Relaxed structures: Sr3Pt4Zn4

One point defect at a time was put into Sr3Pt4Zn4: Zn vacancy; Sr vacancy; Pt interstitial. The perfect cell has 33 atoms. Its lattice was held, and the atoms relaxed.

Sr3Pt4Zn4 (I-42m), relaxed in PBEsol:
{"group": "I-42m", "cell": {"a": 7.742, "c": 7.742}, "sites": [["Pt", "8i", 0.1938, 0.1938, 0.8063], ["Sr", "2b", 0, 0, 0.5], ["Sr", "4c", 0, 0.5, 0], ["Zn", "8i", 0.1233, 0.1233, 0.1235]]}

A neutral Zn vacancy in Sr3Pt4Zn4 (I-42m), 33-atom cell, relaxed in PBEsol:
32
Lattice="0 7.7416 0 7.7419 0 0 -3.8709 3.8708 -11.6124" pbc="T T T"
Zn -2.754 5.138 -10.365
Zn 2.607 10.495 -10.361
Pt -2.387 10.127 -10.124
Pt 2.316 5.427 -9.789
Pt -0.55 6.173 -9.258
Pt 1.567 8.29 -9.258
Zn -0.918 8.66 -8.684
Sr 0.227 3.598 -7.842
Sr 4.14 7.529 -7.838
Sr 4.079 3.679 -7.679
Pt 1.611 6.132 -7.266
Zn -0.802 6.647 -6.692
Zn 1.093 8.541 -6.688
Pt -1.422 9.166 -6.2
Pt 2.334 2.482 -5.371
Pt 5.261 5.414 -5.363
Zn 2.644 5.098 -5.185
Zn 4.823 2.92 -4.78
Sr -0.088 3.865 -3.909
Sr 3.866 7.831 -3.906
Sr -0.064 7.793 -3.718
Zn 2.841 3.005 -2.915
Zn 4.736 4.901 -2.912
Pt 2.203 5.535 -2.618
Pt 5.317 2.423 -2.25
Pt 1.378 1.661 -1.381
Pt 6.078 6.363 -1.376
Zn 0.885 6.856 -0.892
Zn 6.752 0.99 -0.643
Sr 3.794 0.295 -0.081
Sr 7.446 3.947 -0.083
Sr 3.579 4.16 -0.065

A neutral Sr vacancy in Sr3Pt4Zn4 (I-42m), 33-atom cell, relaxed in PBEsol:
{"group": "I-42m", "cell": {"a": 7.742, "c": 23.225}, "sites": [["Pt", "8i", 0.1856, 0.1856, 0.9319], ["Pt", "8i", 0.1942, 0.1942, 0.2739], ["Pt", "8i", 0.199, 0.199, 0.6048], ["Sr", "4c", 0, 0.5, 0], ["Sr", "4e", 0, 0, 0.1678], ["Sr", "8h", 0, 0.5, 0.1655], ["Zn", "8i", 0.1178, 0.1178, 0.3821], ["Zn", "8i", 0.1262, 0.1262, 0.0394], ["Zn", "8i", 0.1269, 0.1269, 0.7085]]}

A neutral Sr vacancy in Sr3Pt4Zn4 (I-42m), 33-atom cell, relaxed in r2SCAN:
{"group": "I-42m", "cell": {"a": 7.797, "c": 23.39}, "sites": [["Pt", "8i", 0.1862, 0.1862, 0.933], ["Pt", "8i", 0.1926, 0.1926, 0.2735], ["Pt", "8i", 0.1974, 0.1974, 0.6044], ["Sr", "4c", 0, 0.5, 0], ["Sr", "4e", 0, 0, 0.1677], ["Sr", "8h", 0, 0.5, 0.1655], ["Zn", "8i", 0.1187, 0.1187, 0.3821], ["Zn", "8i", 0.126, 0.126, 0.0402], ["Zn", "8i", 0.1283, 0.1283, 0.7085]]}

A neutral Pt interstitial in Sr3Pt4Zn4 (I-42m), 33-atom cell, relaxed in PBEsol:
34
Lattice="0 7.7416 0 7.7419 0 0 -3.8709 3.8708 -11.6124" pbc="T T T"
Sr -0.317 6.89 -11.583
Sr 0.133 10.972 -11.595
Pt -2.276 9.26 -11.067
Zn -2.959 5.087 -10.702
Zn 3.381 10.651 -10.269
Pt 2.277 5.235 -10.076
Pt 1.507 9.197 -9.5
Pt -1.965 3.288 -9.154
Pt -1.442 6.034 -8.953
Zn -0.941 8.614 -8.982
Zn 1.059 6.851 -8.646
Sr 3.913 8.308 -7.869
Sr 0.535 4.002 -7.698
Sr 3.987 4.662 -7.42
Zn 0.936 8.822 -6.948
Zn -1.024 6.964 -6.661
Pt -1.464 9.701 -6.689
Pt 1.541 6.498 -6.079
Pt 2.421 2.53 -5.557
Zn 4.898 2.968 -4.873
Pt 5.376 5.77 -4.885
Zn 2.885 4.919 -4.608
Sr -0.208 8.431 -4.087
Sr 0.003 4.316 -3.933
Sr 3.482 7.734 -3.75
Zn 2.841 2.831 -3.075
Zn 4.698 4.627 -2.659
Pt 5.325 2.185 -2.448
Pt 6.148 6.572 -2.262
Pt 2.295 5.037 -1.997
Pt 1.327 1.618 -1.561
Zn 0.782 6.893 -1.348
Zn 6.696 0.848 -0.86
Sr 7.039 3.919 -0.275

A neutral Pt interstitial in Sr3Pt4Zn4 (I-42m), 33-atom cell, relaxed in r2SCAN:
34
Lattice="0 7.7965 0 7.7965 0 0 -3.8983 3.8983 -11.6948" pbc="T T T"
Sr -0.324 6.955 -11.669
Sr 0.143 11.049 -11.668
Pt -2.285 9.341 -11.144
Zn -2.971 5.116 -10.779
Zn 3.399 10.729 -10.313
Pt 2.312 5.283 -10.171
Pt 1.533 9.24 -9.56
Pt -1.983 3.32 -9.227
Pt -1.46 6.105 -9.024
Zn -0.936 8.697 -9.037
Zn 1.072 6.891 -8.717
Sr 3.958 8.378 -7.894
Sr 0.552 4.021 -7.782
Sr 4.035 4.705 -7.467
Zn 0.951 8.873 -6.982
Zn -1.016 6.99 -6.716
Pt -1.447 9.777 -6.719
Pt 1.553 6.533 -6.136
Pt 2.425 2.553 -5.584
Zn 4.912 2.954 -4.913
Pt 5.4 5.84 -4.932
Zn 2.897 4.954 -4.647
Sr -0.241 8.473 -4.108
Sr -0.019 4.354 -3.99
Sr 3.49 7.789 -3.75
Zn 2.824 2.865 -3.088
Zn 4.714 4.673 -2.713
Pt 5.347 2.236 -2.464
Pt 6.202 6.58 -2.241
Pt 2.317 5.095 -2.023
Pt 1.363 1.572 -1.567
Zn 0.774 6.919 -1.347
Zn 6.738 0.863 -0.895
Sr 7.108 3.947 -0.28
